Relaxed structures: Cu2CdGeSe4

In Cu2CdGeSe4, one Ge atom in 4 was replaced by Ti or Ru. All runs used one cell of 32 atoms, in which the atoms and the lattice relaxed.

Ti substituting for Ge in Cu2CdGeSe4 (I-42m), 1 in 4, relaxed in r2SCAN:
{"group": "I-4m2", "cell": {"a": 8.168, "c": 22.196}, "sites": [["Cd", "4e", 0, 0, 0.2515], ["Cd", "4f", 0, 0.5, 0.5009], ["Cu", "16j", 0.248, 0.2493, 0.8746], ["Ge", "2a", 0, 0, 0], ["Ge", "2c", 0, 0.5, 0.25], ["Ge", "2d", 0, 0.5, 0.75], ["Se", "8i", 0, 0.231, 0.0673], ["Se", "8i", 0, 0.2316, 0.5677], ["Se", "8i", 0, 0.2678, 0.8166], ["Se", "8i", 0, 0.2705, 0.3181], ["Ti", "2b", 0, 0, 0.5]]}

Ti substituting for Ge in Cu2CdGeSe4 (I-42m), 1 in 4, relaxed in PBEsol:
{"group": "I-4m2", "cell": {"a": 8.102, "c": 22.055}, "sites": [["Cd", "4e", 0, 0, 0.2513], ["Cd", "4f", 0, 0.5, 0.5008], ["Cu", "16j", 0.2482, 0.2494, 0.8747], ["Ge", "2a", 0, 0, 0], ["Ge", "2c", 0, 0.5, 0.25], ["Ge", "2d", 0, 0.5, 0.75], ["Se", "8i", 0, 0.2322, 0.5682], ["Se", "8i", 0, 0.2332, 0.0682], ["Se", "8i", 0, 0.2658, 0.8176], ["Se", "8i", 0, 0.2683, 0.319], ["Ti", "2b", 0, 0, 0.5]]}

Ti substituting for Ge in Cu2CdGeSe4 (I-42m), 1 in 4, relaxed in r2SCAN+rVV10:
{"group": "I-4m2", "cell": {"a": 8.134, "c": 22.056}, "sites": [["Cd", "4e", 0, 0, 0.2517], ["Cd", "4f", 0, 0.5, 0.5009], ["Cu", "16j", 0.2479, 0.2492, 0.8746], ["Ge", "2a", 0, 0, 0], ["Ge", "2c", 0, 0.5, 0.25], ["Ge", "2d", 0, 0.5, 0.75], ["Se", "8i", 0, 0.2313, 0.0675], ["Se", "8i", 0, 0.2319, 0.568], ["Se", "8i", 0, 0.2674, 0.8167], ["Se", "8i", 0, 0.2704, 0.3183], ["Ti", "2b", 0, 0, 0.5]]}

Ti substituting for Ge in Cu2CdGeSe4 (I-42m), 1 in 4, relaxed in HSE06:
{"group": "I-4m2", "cell": {"a": 8.2, "c": 22.337}, "sites": [["Cd", "4e", 0, 0, 0.2515], ["Cd", "4f", 0, 0.5, 0.5005], ["Cu", "16j", 0.2478, 0.249, 0.8745], ["Ge", "2a", 0, 0, 0], ["Ge", "2c", 0, 0.5, 0.25], ["Ge", "2d", 0, 0.5, 0.75], ["Se", "8i", 0, 0.2293, 0.066], ["Se", "8i", 0, 0.2304, 0.5664], ["Se", "8i", 0, 0.2693, 0.8152], ["Se", "8i", 0, 0.272, 0.3168], ["Ti", "2b", 0, 0, 0.5]]}

Ru substituting for Ge in Cu2CdGeSe4 (I-42m), 1 in 4, spin-polarized, relaxed in r2SCAN:
{"group": "I-4m2", "cell": {"a": 8.159, "c": 22.048}, "sites": [["Cd", "4e", 0, 0, 0.2509], ["Cd", "4f", 0, 0.5, 0.5036], ["Cu", "16j", 0.2477, 0.2514, 0.6242], ["Ge", "2a", 0, 0, 0], ["Ge", "2c", 0, 0.5, 0.25], ["Ge", "2d", 0, 0.5, 0.75], ["Ru", "2b", 0, 0, 0.5], ["Se", "8i", 0, 0.2256, 0.5673], ["Se", "8i", 0, 0.2323, 0.067], ["Se", "8i", 0, 0.2688, 0.8178], ["Se", "8i", 0, 0.2698, 0.318]]}

Ru substituting for Ge in Cu2CdGeSe4 (I-42m), 1 in 4, spin-polarized, relaxed in PBEsol:
{"group": "I-4m2", "cell": {"a": 8.092, "c": 21.951}, "sites": [["Cd", "4e", 0, 0, 0.25], ["Cd", "4f", 0, 0.5, 0.5042], ["Cu", "16j", 0.2486, 0.2506, 0.6242], ["Ge", "2a", 0, 0, 0], ["Ge", "2c", 0, 0.5, 0.25], ["Ge", "2d", 0, 0.5, 0.75], ["Ru", "2b", 0, 0, 0.5], ["Se", "8i", 0, 0.2246, 0.5677], ["Se", "8i", 0, 0.2355, 0.0676], ["Se", "8i", 0, 0.2666, 0.3186], ["Se", "8i", 0, 0.2672, 0.8192]]}

Ru substituting for Ge in Cu2CdGeSe4 (I-42m), 1 in 4, spin-polarized, relaxed in r2SCAN+rVV10:
{"group": "I-4m2", "cell": {"a": 8.125, "c": 21.904}, "sites": [["Cd", "4e", 0, 0, 0.251], ["Cd", "4f", 0, 0.5, 0.5038], ["Cu", "16j", 0.248, 0.2515, 0.6242], ["Ge", "2a", 0, 0, 0], ["Ge", "2c", 0, 0.5, 0.25], ["Ge", "2d", 0, 0.5, 0.75], ["Ru", "2b", 0, 0, 0.5], ["Se", "8i", 0, 0.2256, 0.5676], ["Se", "8i", 0, 0.2328, 0.0671], ["Se", "8i", 0, 0.2684, 0.8179], ["Se", "8i", 0, 0.2697, 0.3183]]}
